Relaxed structures: ZnSiN2

Hydrostatic pressure was applied to ZnSiN2. The atoms and the lattice relaxed at each pressure.

ZnSiN2 (P3m1), at 1.5 GPa, relaxed in PBEsol (VASP):
{"group": "P3m1", "cell": {"a": 3.035, "c": 5.198}, "sites": [["N", "1a", 0, 0, 0.8385], ["N", "1c", "2/3", "1/3", 0.3947], ["Si", "1a", 0, 0, 0.5207], ["Zn", "1c", "2/3", "1/3", 0.996]]}

ZnSiN2 (P3m1), at 1.5 GPa, relaxed in LDA (CP2K):
{"group": "P3m1", "cell": {"a": 3.011, "c": 5.163}, "sites": [["N", "1a", 0, 0, 0.8377], ["N", "1c", "2/3", "1/3", 0.3947], ["Si", "1a", 0, 0, 0.5209], ["Zn", "1c", "2/3", "1/3", 0.9967]]}

ZnSiN2 (P3m1), at 3 GPa, relaxed in PBEsol (VASP):
{"group": "P3m1", "cell": {"a": 3.027, "c": 5.186}, "sites": [["N", "1a", 0, 0, 0.8385], ["N", "1c", "2/3", "1/3", 0.3944], ["Si", "1a", 0, 0, 0.5205], ["Zn", "1c", "2/3", "1/3", 0.9966]]}

ZnSiN2 (P3m1), at 3 GPa, relaxed in LDA (CP2K):
{"group": "P3m1", "cell": {"a": 3.003, "c": 5.152}, "sites": [["N", "1a", 0, 0, 0.8376], ["N", "1c", "2/3", "1/3", 0.3944], ["Si", "1a", 0, 0, 0.5206], ["Zn", "1c", "2/3", "1/3", 0.9973]]}

ZnSiN2 (P3m1), at 4.5 GPa, relaxed in PBEsol (VASP):
{"group": "P3m1", "cell": {"a": 3.019, "c": 5.175}, "sites": [["N", "1a", 0, 0, 0.8385], ["N", "1c", "2/3", "1/3", 0.3941], ["Si", "1a", 0, 0, 0.5202], ["Zn", "1c", "2/3", "1/3", 0.9972]]}

ZnSiN2 (P3m1), at 4.5 GPa, relaxed in LDA (CP2K):
{"group": "P3m1", "cell": {"a": 2.995, "c": 5.142}, "sites": [["N", "1a", 0, 0, 0.8376], ["N", "1c", "2/3", "1/3", 0.3941], ["Si", "1a", 0, 0, 0.5204], ["Zn", "1c", "2/3", "1/3", 0.9978]]}
